Relaxed structures: Ru2Ni5Ge2Si2

One point defect at a time was put into Ru2Ni5Ge2Si2: Ru-on-Si antisite (11-fold site); Ni vacancy (next to 3 Ge, 5 Ni, 3 Ru and 3 Si). The perfect cell has 33 atoms. Its lattice was held, and the atoms relaxed.

A neutral Ru-on-Si antisite (11-fold site) in Ru2Ni5Ge2Si2 (P3m1), 33-atom cell, relaxed in r2SCAN:
{"group": "P31m", "cell": {"a": 6.831, "c": 10.102}, "sites": [["Ge", "1a", 0, 0, 0.9942], ["Ge", "2b", "1/3", "2/3", 0.9958], ["Ge", "3c", 0, 0.6692, 0.7485], ["Ni", "1a", 0, 0, 0.2238], ["Ni", "1a", 0, 0, 0.7607], ["Ni", "2b", "1/3", "2/3", 0.2971], ["Ni", "2b", "1/3", "2/3", 0.759], ["Ni", "3c", 0, 0.3025, 0.3705], ["Ni", "3c", 0, 0.3307, 0.8766], ["Ni", "3c", 0, 0.3325, 0.6233], ["Ru", "1a", 0, 0, 0.5077], ["Ru", "3c", 0, 0.362, 0.1271], ["Ru", "3c", 0, 0.6454, 0.4724], ["Si", "2b", "1/3", "2/3", 0.5327], ["Si", "3c", 0, 0.6717, 0.2296]]}

A neutral Ru-on-Si antisite (11-fold site) in Ru2Ni5Ge2Si2 (P3m1), 33-atom cell, relaxed in PBEsol:
{"group": "P31m", "cell": {"a": 6.822, "c": 10.05}, "sites": [["Ge", "1a", 0, 0, 0.9953], ["Ge", "2b", "1/3", "2/3", 0.9972], ["Ge", "3c", 0, 0.6689, 0.7507], ["Ni", "1a", 0, 0, 0.2277], ["Ni", "1a", 0, 0, 0.7594], ["Ni", "2b", "1/3", "2/3", 0.2953], ["Ni", "2b", "1/3", "2/3", 0.7595], ["Ni", "3c", 0, 0.304, 0.3712], ["Ni", "3c", 0, 0.33, 0.8762], ["Ni", "3c", 0, 0.3314, 0.6227], ["Ru", "1a", 0, 0, 0.5067], ["Ru", "3c", 0, 0.3589, 0.1269], ["Ru", "3c", 0, 0.6457, 0.472], ["Si", "2b", "1/3", "2/3", 0.5325], ["Si", "3c", 0, 0.6709, 0.2276]]}

A neutral Ni vacancy (next to 3 Ge, 5 Ni, 3 Ru and 3 Si) in Ru2Ni5Ge2Si2 (P3m1), 33-atom cell, relaxed in r2SCAN:
{"group": "P31m", "cell": {"a": 6.831, "c": 10.102}, "sites": [["Ge", "3c", 0, 0.3086, 0.7338], ["Ge", "3c", 0, 0.6711, 0.9961], ["Ni", "1a", 0, 0, 0.3832], ["Ni", "1a", 0, 0, 0.8664], ["Ni", "2b", "1/3", "2/3", 0.3737], ["Ni", "2b", "1/3", "2/3", 0.6238], ["Ni", "2b", "1/3", "2/3", 0.8798], ["Ni", "3c", 0, 0.6443, 0.7588], ["Ni", "3c", 0, 0.6697, 0.2853], ["Ru", "1a", 0, 0, 0.133], ["Ru", "2b", "1/3", "2/3", 0.131], ["Ru", "3c", 0, 0.3415, 0.471], ["Si", "3c", 0, 0.3351, 0.2215], ["Si", "3c", 0, 0.6773, 0.5263]]}

A neutral Ni vacancy (next to 3 Ge, 5 Ni, 3 Ru and 3 Si) in Ru2Ni5Ge2Si2 (P3m1), 33-atom cell, relaxed in PBEsol:
{"group": "P31m", "cell": {"a": 6.822, "c": 10.05}, "sites": [["Ge", "3c", 0, 0.3085, 0.735], ["Ge", "3c", 0, 0.6712, 0.997], ["Ni", "1a", 0, 0, 0.3853], ["Ni", "1a", 0, 0, 0.8664], ["Ni", "2b", "1/3", "2/3", 0.3734], ["Ni", "2b", "1/3", "2/3", 0.6241], ["Ni", "2b", "1/3", "2/3", 0.8792], ["Ni", "3c", 0, 0.644, 0.7588], ["Ni", "3c", 0, 0.6702, 0.2838], ["Ru", "1a", 0, 0, 0.1325], ["Ru", "2b", "1/3", "2/3", 0.13], ["Ru", "3c", 0, 0.3452, 0.4712], ["Si", "3c", 0, 0.3354, 0.2211], ["Si", "3c", 0, 0.6817, 0.5264]]}
